Computed properties of Ba3PbRu2O9 (P-3m1)

Ba3PbRu2O9 was built from Ba3CaRu2O9 (P-3m1) by replacing Ca by Pb.

How was it computed?
PBEsol: plane-wave DFT (GPAW), gave the structure
MACE-MPA-0: machine-learned potential, relaxed for itself

Computing times, on virtual CPUs of a shared server
Method | k-points | One run
PBEsol (GPAW) | 6×6×5 | 2.9 min on 8 CPUs
revTPSS (VASP) | 6×6×5 | not given
MACE-MPA-0 | n/a | under 1 s on 1 CPU
One run is the wall time to compute the 15-atom cell from scratch, at fixed geometry with those k-points, plus any analysis of its bands, orbitals and charges, which differs between methods.

The density of states is a broadened average over interpolated bands, and can be 20% or more from the value at the Fermi level itself.

Where are the atoms?
The crystal is trigonal (P-3m1). Its primitive cell in extended XYZ format, in Å:
15
Lattice="0 -5.06 2.9214 0 5.06 2.9214 -7.2238 0 0" pbc="T T T"
O -5.026 -3.207 2.921
O -5.026 -0.927 4.238
O -5.026 -0.927 1.605
O -2.198 0.927 4.238
O -2.198 0.927 1.605
O -2.198 3.207 2.921
O 0 -2.53 1.461
O 0 2.53 1.461
O 0 0 2.921
Pb -3.612 0 0
Ru -1.026 1.687 2.921
Ru -6.197 -1.687 2.921
Ba -2.455 -1.687 2.921
Ba -4.769 1.687 2.921
Ba 0 0 0

What does the calculation predict?
Method | Formation energy (eV/atom) | Volume per atom (Å³) | Bulk modulus (GPa) | Density of states within 0.4 eV of E_F (states/eV per atom)
PBEsol | −1.813 | 14.24 | n/a | 0.55
MACE-MPA-0 | −1.864 | 15.76 | 71 | n/a

It has no band gap in PBEsol, and the states at the Fermi level are mainly Ru d and O p.

What is known of its stability?
At 0 K, MACE-MPA-0 finds it unstable, with imaginary vibration at the zone centre (down to 87i cm⁻¹).